Relaxed structures: Y4ScP5

In Y4ScP5, every Sc atom was replaced by Ti or Lu. Each began in the structure of Y4ScP5, and the atoms and the lattice relaxed within its symmetry.

Y4ScP5 (I4/m), relaxed in PBEsol (VASP):
{"group": "I4/m", "cell": {"a": 8.75, "c": 5.546}, "sites": [["P", "2b", 0, 0, 0.5], ["P", "8h", 0.0976, 0.7076, 0], ["Sc", "2a", 0, 0, 0], ["Y", "8h", 0.0978, 0.7002, 0.5]]}

Y4ScP5 (I4/m), relaxed in OFR2 (VASP):
{"group": "I4/m", "cell": {"a": 8.798, "c": 5.576}, "sites": [["P", "2b", 0, 0, 0.5], ["P", "8h", 0.0975, 0.7075, 0], ["Sc", "2a", 0, 0, 0], ["Y", "8h", 0.098, 0.7004, 0.5]]}

Y4TiP5 (I4/m), relaxed in PBEsol (VASP):
{"group": "I4/m", "cell": {"a": 8.623, "c": 5.496}, "sites": [["P", "2b", 0, 0, 0.5], ["P", "8h", 0.0957, 0.7167, 0], ["Ti", "2a", 0, 0, 0], ["Y", "8h", 0.0947, 0.6996, 0.5]]}

Y4TiP5 (I4/m), relaxed in OFR2 (VASP):
{"group": "I4/m", "cell": {"a": 8.669, "c": 5.527}, "sites": [["P", "2b", 0, 0, 0.5], ["P", "8h", 0.0954, 0.7164, 0], ["Ti", "2a", 0, 0, 0], ["Y", "8h", 0.095, 0.6998, 0.5]]}

Y4LuP5 (I4/m), relaxed in PBEsol (VASP):
{"group": "I4/m", "cell": {"a": 8.812, "c": 5.574}, "sites": [["Lu", "2a", 0, 0, 0], ["P", "2b", 0, 0, 0.5], ["P", "8h", 0.0989, 0.7033, 0], ["Y", "8h", 0.099, 0.7, 0.5]]}

Y4LuP5 (I4/m), relaxed in OFR2 (VASP):
{"group": "I4/m", "cell": {"a": 8.857, "c": 5.602}, "sites": [["Lu", "2a", 0, 0, 0], ["P", "2b", 0, 0, 0.5], ["P", "8h", 0.0988, 0.7035, 0], ["Y", "8h", 0.099, 0.7001, 0.5]]}
